Relaxed structures: Ti3Ru2In3

In Ti3Ru2In3, every In atom was replaced by Mg, Ga or Tl. Each began in the structure of Ti3Ru2In3, and the atoms and the lattice relaxed within its symmetry.

Ti3Ru2In3 (P-62m), relaxed in optPBE-vdW (VASP):
{"group": "P-62m", "cell": {"a": 7.335, "c": 3.096}, "sites": [["In", "3g", 0, 0.2365, 0.5], ["Ru", "2d", "1/3", "2/3", 0.5], ["Ti", "3f", 0, 0.5785, 0]]}

Ti3Ru2Mg3 (P-62m), relaxed in PBEsol (VASP):
{"group": "P-62m", "cell": {"a": 7.218, "c": 3.002}, "sites": [["Mg", "3g", 0, 0.2325, 0.5], ["Ru", "2d", "1/3", "2/3", 0.5], ["Ti", "3f", 0, 0.5714, 0]]}

Ti3Ru2Mg3 (P-62m), relaxed in optPBE-vdW (VASP):
{"group": "P-62m", "cell": {"a": 7.29, "c": 3.046}, "sites": [["Mg", "3g", 0, 0.2322, 0.5], ["Ru", "2d", "1/3", "2/3", 0.5], ["Ti", "3f", 0, 0.5723, 0]]}

Ti3Ru2Ga3 (P-62m), relaxed in PBEsol (VASP):
{"group": "P-62m", "cell": {"a": 6.847, "c": 3.006}, "sites": [["Ga", "3g", 0, 0.2327, 0.5], ["Ru", "2d", "1/3", "2/3", 0.5], ["Ti", "3f", 0, 0.5896, 0]]}

Ti3Ru2Ga3 (P-62m), relaxed in optPBE-vdW (VASP):
{"group": "P-62m", "cell": {"a": 6.952, "c": 3.051}, "sites": [["Ga", "3g", 0, 0.2333, 0.5], ["Ru", "2d", "1/3", "2/3", 0.5], ["Ti", "3f", 0, 0.5895, 0]]}

Ti3Ru2Tl3 (P-62m), relaxed in PBEsol (VASP):
{"group": "P-62m", "cell": {"a": 7.307, "c": 3.061}, "sites": [["Ru", "2d", "1/3", "2/3", 0.5], ["Ti", "3f", 0, 0.5813, 0], ["Tl", "3g", 0, 0.2401, 0.5]]}

Ti3Ru2Tl3 (P-62m), relaxed in optPBE-vdW (VASP):
{"group": "P-62m", "cell": {"a": 7.443, "c": 3.11}, "sites": [["Ru", "2d", "1/3", "2/3", 0.5], ["Ti", "3f", 0, 0.5799, 0], ["Tl", "3g", 0, 0.2401, 0.5]]}

Ti3Ru2Mg3 (P-62m), held on the lattice of Ti3Ru2In3, relaxed in r2SCAN (VASP):
{"group": "P-62m", "cell": {"a": 7.275, "c": 3.079}, "sites": [["Mg", "3g", 0, 0.2327, 0.5], ["Ru", "2d", "1/3", "2/3", 0.5], ["Ti", "3f", 0, 0.5698, 0]]}

Ti3Ru2Mg3 (P-62m), held on the lattice of Ti3Ru2In3, relaxed in PBEsol (VASP):
{"group": "P-62m", "cell": {"a": 7.217, "c": 3.049}, "sites": [["Mg", "3g", 0, 0.2333, 0.5], ["Ru", "2d", "1/3", "2/3", 0.5], ["Ti", "3f", 0, 0.5705, 0]]}

Ti3Ru2Mg3 (P-62m), held on the lattice of Ti3Ru2In3, relaxed in optPBE-vdW (VASP):
{"group": "P-62m", "cell": {"a": 7.335, "c": 3.096}, "sites": [["Mg", "3g", 0, 0.2333, 0.5], ["Ru", "2d", "1/3", "2/3", 0.5], ["Ti", "3f", 0, 0.571, 0]]}
